Relaxed structures: Ge8S3Se4Te

In Ge8S3Se4Te, every Ge atom was replaced by Sn or Pb. Each began in the structure of Ge8S3Se4Te, and the atoms and the lattice relaxed within its symmetry.

Ge8S3Se4Te (R3m), relaxed in PBEsol (doubtful: it relaxed to a cell whose proportions differ from the given one's by over 8%):
{"group": "R3m", "cell": {"a": 3.895, "c": 78.186}, "sites": [["Ge", "3a", 0, 0, 0.1272], ["Ge", "3a", 0, 0, 0.2511], ["Ge", "3a", 0, 0, 0.3745], ["Ge", "3a", 0, 0, 0.503], ["Ge", "3a", 0, 0, 0.6268], ["Ge", "3a", 0, 0, 0.7552], ["Ge", "3a", 0, 0, 0.8753], ["Ge", "3a", 0, 0, 0.9988], ["S", "3a", 0, 0, 0.1859], ["S", "3a", 0, 0, 0.3097], ["S", "3a", 0, 0, 0.438], ["Se", "3a", 0, 0, 0.5602], ["Se", "3a", 0, 0, 0.6838], ["Se", "3a", 0, 0, 0.8121], ["Se", "3a", 0, 0, 0.936], ["Te", "3a", 0, 0, 0.0623]]}

Sn8S3Se4Te (R3m), relaxed in PBEsol:
{"group": "R3m", "cell": {"a": 4.185, "c": 81.668}, "sites": [["S", "3a", 0, 0, 0.1876], ["S", "3a", 0, 0, 0.3113], ["S", "3a", 0, 0, 0.4398], ["Se", "3a", 0, 0, 0.5616], ["Se", "3a", 0, 0, 0.685], ["Se", "3a", 0, 0, 0.8137], ["Se", "3a", 0, 0, 0.9373], ["Sn", "3a", 0, 0, 0.1259], ["Sn", "3a", 0, 0, 0.2495], ["Sn", "3a", 0, 0, 0.3729], ["Sn", "3a", 0, 0, 0.5017], ["Sn", "3a", 0, 0, 0.6252], ["Sn", "3a", 0, 0, 0.754], ["Sn", "3a", 0, 0, 0.8738], ["Sn", "3a", 0, 0, 0.9973], ["Te", "3a", 0, 0, 0.0634]]}

Pb8S3Se4Te (R3m), relaxed in PBEsol:
{"group": "R3m", "cell": {"a": 4.291, "c": 84.028}, "sites": [["Pb", "3a", 0, 0, 0.0026], ["Pb", "3a", 0, 0, 0.1261], ["Pb", "3a", 0, 0, 0.2463], ["Pb", "3a", 0, 0, 0.3749], ["Pb", "3a", 0, 0, 0.4985], ["Pb", "3a", 0, 0, 0.6272], ["Pb", "3a", 0, 0, 0.7505], ["Pb", "3a", 0, 0, 0.8741], ["S", "3a", 0, 0, 0.5603], ["S", "3a", 0, 0, 0.6887], ["S", "3a", 0, 0, 0.8123], ["Se", "3a", 0, 0, 0.0627], ["Se", "3a", 0, 0, 0.1863], ["Se", "3a", 0, 0, 0.3147], ["Se", "3a", 0, 0, 0.4382], ["Te", "3a", 0, 0, 0.9367]]}

Sn8S3Se4Te (R3m), held on the lattice of Ge8S3Se4Te, relaxed in r2SCAN:
{"group": "R3m", "cell": {"a": 3.892, "c": 85.332}, "sites": [["S", "3a", 0, 0, 0.5602], ["S", "3a", 0, 0, 0.6887], ["S", "3a", 0, 0, 0.8124], ["Se", "3a", 0, 0, 0.0626], ["Se", "3a", 0, 0, 0.1864], ["Se", "3a", 0, 0, 0.3149], ["Se", "3a", 0, 0, 0.4384], ["Sn", "3a", 0, 0, 0.0025], ["Sn", "3a", 0, 0, 0.1261], ["Sn", "3a", 0, 0, 0.2465], ["Sn", "3a", 0, 0, 0.3749], ["Sn", "3a", 0, 0, 0.4986], ["Sn", "3a", 0, 0, 0.6269], ["Sn", "3a", 0, 0, 0.7505], ["Sn", "3a", 0, 0, 0.8741], ["Te", "3a", 0, 0, 0.9366]]}

Sn8S3Se4Te (R3m), held on the lattice of Ge8S3Se4Te, relaxed in PBEsol (doubtful: it relaxed to a cell whose proportions differ from the given one's by over 8%):
{"group": "R3m", "cell": {"a": 3.895, "c": 78.279}, "sites": [["S", "3a", 0, 0, 0.1876], ["S", "3a", 0, 0, 0.3112], ["S", "3a", 0, 0, 0.4401], ["Se", "3a", 0, 0, 0.5614], ["Se", "3a", 0, 0, 0.6848], ["Se", "3a", 0, 0, 0.8138], ["Se", "3a", 0, 0, 0.9375], ["Sn", "3a", 0, 0, 0.126], ["Sn", "3a", 0, 0, 0.2494], ["Sn", "3a", 0, 0, 0.3728], ["Sn", "3a", 0, 0, 0.5017], ["Sn", "3a", 0, 0, 0.6253], ["Sn", "3a", 0, 0, 0.7543], ["Sn", "3a", 0, 0, 0.8736], ["Sn", "3a", 0, 0, 0.997], ["Te", "3a", 0, 0, 0.0636]]}
